Relaxed structures: Cd2Hg2SeTe3

Shear strain was applied to Cd2Hg2SeTe3 between [100] and [010]. The strain is the decrease of the right angle between them, in hundredths of a radian. Indices refer to the conventional cell of the ordered crystal (Cm). Only the atoms relaxed in the strained cells.

Cd2Hg2SeTe3 (Cm), relaxed in RPBE (SIESTA):
{"group": "Cm", "cell": {"a": 17.356, "b": 4.697, "c": 8.128, "beta": 117.92}, "sites": [["Cd", "2a", 0.2512, 0, 0.9028], ["Cd", "2a", 0.256, 0.5, 0.4354], ["Hg", "2a", 0.496, 0, 0.8326], ["Hg", "2a", 0.4986, 0.5, 0.3306], ["Se", "2a", 0.3128, 0, 0.6456], ["Te", "2a", 0.06, 0, 0.7273], ["Te", "2a", 0.065, 0.5, 0.2333], ["Te", "2a", 0.3104, 0.5, 0.1424]]}

Cd2Hg2SeTe3 (Cm), +1.12% shear strain between [100] and [010], relaxed in PBE (VASP):
8
Lattice="0.0259 4.6226 0 3.7355 0.0209 -7.0715 -4.8355 -2.3383 -7.0707" pbc="T T T"
Te -0.823 -0.018 -12.484
Se 1.856 2.325 -9.576
Te -2.756 2.282 -9.001
Cd -0.153 2.32 -7.753
Te -0.052 0.007 -6.067
Hg 2.47 0.016 -4.75
Cd -2.051 -0.007 -3.981
Hg 0.557 2.313 -1.189

Cd2Hg2SeTe3 (Cm), +1.12% shear strain between [100] and [010], relaxed in RPBE (SIESTA):
8
Lattice="0.0263 4.6976 0 3.7947 0.0212 -7.1839 -4.8987 -2.3763 -7.176" pbc="T T T"
Te -0.846 -0.02 -12.686
Se 1.9 2.364 -9.727
Te -2.798 2.318 -9.136
Cd -0.145 2.361 -7.876
Te -0.033 0.011 -6.156
Hg 2.52 0.013 -4.808
Cd -2.093 -0.006 -4.053
Hg 0.575 2.348 -1.207

Cd2Hg2SeTe3 (Cm), +2.25% shear strain between [100] and [010], relaxed in PBE (VASP):
8
Lattice="0.052 4.6226 0 3.7355 0.042 -7.0715 -4.8486 -2.3656 -7.0707" pbc="T T T"
Te -0.823 -0.036 -12.484
Se 1.869 2.34 -9.576
Te -2.742 2.253 -9.001
Cd -0.14 2.328 -7.753
Te -0.052 0.014 -6.066
Hg 2.47 0.032 -4.751
Cd -2.051 -0.013 -3.981
Hg 0.571 2.315 -1.189

Cd2Hg2SeTe3 (Cm), +2.25% shear strain between [100] and [010], relaxed in RPBE (SIESTA):
8
Lattice="0.0528 4.6976 0 3.7947 0.0427 -7.1839 -4.9119 -2.4039 -7.176" pbc="T T T"
Te -0.845 -0.042 -12.686
Se 1.914 2.38 -9.727
Te -2.786 2.291 -9.136
Cd -0.133 2.368 -7.876
Te -0.034 0.016 -6.156
Hg 2.52 0.025 -4.807
Cd -2.091 -0.01 -4.053
Hg 0.588 2.355 -1.205

Cd2Hg2SeTe3 (Cm), +3.38% shear strain between [100] and [010], relaxed in PBE (VASP):
8
Lattice="0.0781 4.6226 0 3.7355 0.0631 -7.0715 -4.8616 -2.3928 -7.0707" pbc="T T T"
Te -0.822 -0.053 -12.485
Se 1.882 2.354 -9.575
Te -2.729 2.224 -9.003
Cd -0.128 2.336 -7.752
Te -0.053 0.021 -6.066
Hg 2.47 0.047 -4.752
Cd -2.051 -0.019 -3.98
Hg 0.584 2.318 -1.189

Cd2Hg2SeTe3 (Cm), +3.38% shear strain between [100] and [010], relaxed in RPBE (SIESTA):
8
Lattice="0.0793 4.6976 -0.0001 3.7947 0.0641 -7.1839 -4.9252 -2.4316 -7.1759" pbc="T T T"
Te -0.844 -0.058 -12.688
Se 1.925 2.395 -9.727
Te -2.771 2.259 -9.136
Cd -0.12 2.377 -7.875
Te -0.033 0.024 -6.155
Hg 2.522 0.044 -4.807
Cd -2.092 -0.016 -4.053
Hg 0.6 2.354 -1.207
